Relaxed structures: TiAg3Zn12

The amount of Al in TiAg3Zn12 was varied, by putting it in place of one Zn atom (site 2 of 5) in cells of 32 and 16 atoms. In each cell the atoms and the lattice relaxed.

TiAg3Zn12 (P4/mmm), relaxed in HSE06:
{"group": "P4/mmm", "cell": {"a": 4.054, "c": 14.959}, "sites": [["Ag", "1b", 0, 0, 0.5], ["Ag", "2g", 0, 0, 0.2459], ["Ti", "1a", 0, 0, 0], ["Zn", "1c", 0.5, 0.5, 0], ["Zn", "1d", 0.5, 0.5, 0.5], ["Zn", "2h", 0.5, 0.5, 0.2525], ["Zn", "4i", 0, 0.5, 0.1229], ["Zn", "4i", 0, 0.5, 0.3746]]}

Al substituting for Zn (site 2 of 5) in TiAg3Zn12 (P4/mmm), 4.17% Al, relaxed in r2SCAN:
{"group": "I4/mmm", "cell": {"a": 5.647, "c": 29.816}, "sites": [["Ag", "4c", 0, 0.5, 0], ["Ag", "8g", 0, 0.5, 0.127], ["Al", "2b", 0, 0, 0.5], ["Ti", "4d", 0, 0.5, 0.25], ["Zn", "2a", 0, 0, 0], ["Zn", "4e", 0, 0, 0.124], ["Zn", "4e", 0, 0, 0.2496], ["Zn", "4e", 0, 0, 0.377], ["Zn", "16m", 0.2476, 0.2476, 0.0632], ["Zn", "16m", 0.2489, 0.2489, 0.3118]]}

Al substituting for Zn (site 2 of 5) in TiAg3Zn12 (P4/mmm), 4.17% Al, relaxed in PBEsol:
{"group": "I4/mmm", "cell": {"a": 5.604, "c": 29.738}, "sites": [["Ag", "4c", 0, 0.5, 0], ["Ag", "8g", 0, 0.5, 0.1272], ["Al", "2b", 0, 0, 0.5], ["Ti", "4d", 0, 0.5, 0.25], ["Zn", "2a", 0, 0, 0], ["Zn", "4e", 0, 0, 0.1244], ["Zn", "4e", 0, 0, 0.2496], ["Zn", "4e", 0, 0, 0.3767], ["Zn", "16m", 0.2473, 0.2473, 0.0635], ["Zn", "16m", 0.2489, 0.2489, 0.3117]]}

Al substituting for Zn (site 2 of 5) in TiAg3Zn12 (P4/mmm), 4.17% Al, relaxed in HSE06:
{"group": "I4/mmm", "cell": {"a": 5.753, "c": 29.857}, "sites": [["Ag", "4c", 0, 0.5, 0], ["Ag", "8g", 0, 0.5, 0.1274], ["Al", "2b", 0, 0, 0.5], ["Ti", "4d", 0, 0.5, 0.25], ["Zn", "2a", 0, 0, 0], ["Zn", "4e", 0, 0, 0.1243], ["Zn", "4e", 0, 0, 0.2494], ["Zn", "4e", 0, 0, 0.3769], ["Zn", "16m", 0.2477, 0.2477, 0.0633], ["Zn", "16m", 0.2485, 0.2485, 0.3111]]}

Al substituting for Zn (site 2 of 5) in TiAg3Zn12 (P4/mmm), 8.33% Al, relaxed in r2SCAN:
{"group": "P4/mmm", "cell": {"a": 3.972, "c": 15.121}, "sites": [["Ag", "1b", 0, 0, 0.5], ["Ag", "2g", 0, 0, 0.2452], ["Al", "1d", 0.5, 0.5, 0.5], ["Ti", "1a", 0, 0, 0], ["Zn", "1c", 0.5, 0.5, 0], ["Zn", "2h", 0.5, 0.5, 0.2513], ["Zn", "4i", 0, 0.5, 0.1227], ["Zn", "4i", 0, 0.5, 0.3722]]}

Al substituting for Zn (site 2 of 5) in TiAg3Zn12 (P4/mmm), 8.33% Al, relaxed in PBEsol:
{"group": "P4/mmm", "cell": {"a": 3.932, "c": 15.168}, "sites": [["Ag", "1b", 0, 0, 0.5], ["Ag", "2g", 0, 0, 0.2445], ["Al", "1d", 0.5, 0.5, 0.5], ["Ti", "1a", 0, 0, 0], ["Zn", "1c", 0.5, 0.5, 0], ["Zn", "2h", 0.5, 0.5, 0.2504], ["Zn", "4i", 0, 0.5, 0.1225], ["Zn", "4i", 0, 0.5, 0.3716]]}

Al substituting for Zn (site 2 of 5) in TiAg3Zn12 (P4/mmm), 8.33% Al, relaxed in HSE06 (doubtful: it relaxed to a cell whose proportions differ from the given one's by over 8%):
{"group": "P4/mmm", "cell": {"a": 4.153, "c": 14.399}, "sites": [["Ag", "1b", 0, 0, 0.5], ["Ag", "2g", 0, 0, 0.2439], ["Al", "1d", 0.5, 0.5, 0.5], ["Ti", "1a", 0, 0, 0], ["Zn", "1c", 0.5, 0.5, 0], ["Zn", "2h", 0.5, 0.5, 0.2535], ["Zn", "4i", 0, 0.5, 0.1214], ["Zn", "4i", 0, 0.5, 0.373]]}
